Crystal record: SnPbGeSi (Pmm2)

SnPbGeSi was derived from Sn2GeSi (P-4m2; itself made from Si by substitution) by making a 1 + 1 superlattice of Sn and Pb (001) planes.

Method
GPAW relaxed the cell in PBEsol, with GPAW's PBE PAW data sets, plane waves to 550 eV, Gaussian smearing of 0.1 eV. A copy was also relaxed with the machine-learned potential SevenNet-0.

Computing times, on virtual CPUs of a shared server
Method | k-points | One run
PBEsol (GPAW) | 9×9×7 | 2.1 min on 2 CPUs
SCAN (VASP) | 9×9×7 | not given
SevenNet-0 | n/a | under 1 s on 1 CPU
One run is the wall time to compute the 4-atom cell from scratch, at fixed geometry with those k-points, plus any analysis of its bands, orbitals and charges, which differs between methods.

The density of states is a broadened average over interpolated bands, and can be 20% or more from the value at the Fermi level itself.

Structure
data_SnPbGeSi
_symmetry_space_group_name_H-M 'Pmm2'
_symmetry_Int_Tables_number 25
_cell_length_a 4.336
_cell_length_b 4.344
_cell_length_c 6.156
_cell_angle_alpha 90
_cell_angle_beta 90
_cell_angle_gamma 90
loop_
_atom_site_label
_atom_site_fract_x
_atom_site_fract_y
_atom_site_fract_z
Si1 0.5 0.5 0.9929
Ge1 0 0 0.5074
Pb1 0.5 0 0.2452
Sn1 0 0.5 0.7545

Properties
Method | Formation energy (eV/atom) | Volume per atom (Å³) | Bulk modulus (GPa) | Density of states within 0.4 eV of E_F (states/eV per atom)
PBEsol | 0.222 | 28.99 | n/a | 0.09
SevenNet-0 | 0.266 | 30.74 | 51 | n/a

It has no band gap in PBEsol.

Stability
At 0 K, SevenNet-0 finds no imaginary vibration in a supercell of 32 atoms. In PBEsol it is unstable against its elements.